Relaxed structures: LaLuGeI2

Biaxial strain was applied to a sheet of LaLuGeI2 in its plane. Positive strain is tensile. Only the atoms relaxed in the strained cells.

A sheet of LaLuGeI2, -1.2% biaxial strain in its plane, relaxed in PBEsol (VASP):
5
Lattice="4.2086 0 0 -2.1043 3.6447 0 0 0 20.2693" pbc="T T F"
I 2.104 1.215 6.491
La 0 2.43 8.642
Ge 0 0 10.355
Lu 2.104 1.215 11.823
I 0 2.43 13.72

A sheet of LaLuGeI2, +1.2% biaxial strain in its plane, relaxed in PBEsol (VASP):
5
Lattice="4.3108 0 0 -2.1554 3.7333 0 0 0 20.2693" pbc="T T F"
I 2.155 1.244 6.573
La 0 2.489 8.673
Ge 0 0 10.348
Lu 2.155 1.244 11.789
I 0 2.489 13.648

A sheet of LaLuGeI2, +2.4% biaxial strain in its plane, relaxed in PBEsol (VASP):
5
Lattice="4.3619 0 0 -2.181 3.7775 0 0 0 20.2693" pbc="T T F"
I 2.181 1.259 6.615
La 0 2.518 8.688
Ge 0 0 10.345
Lu 2.181 1.259 11.772
I 0 2.518 13.612
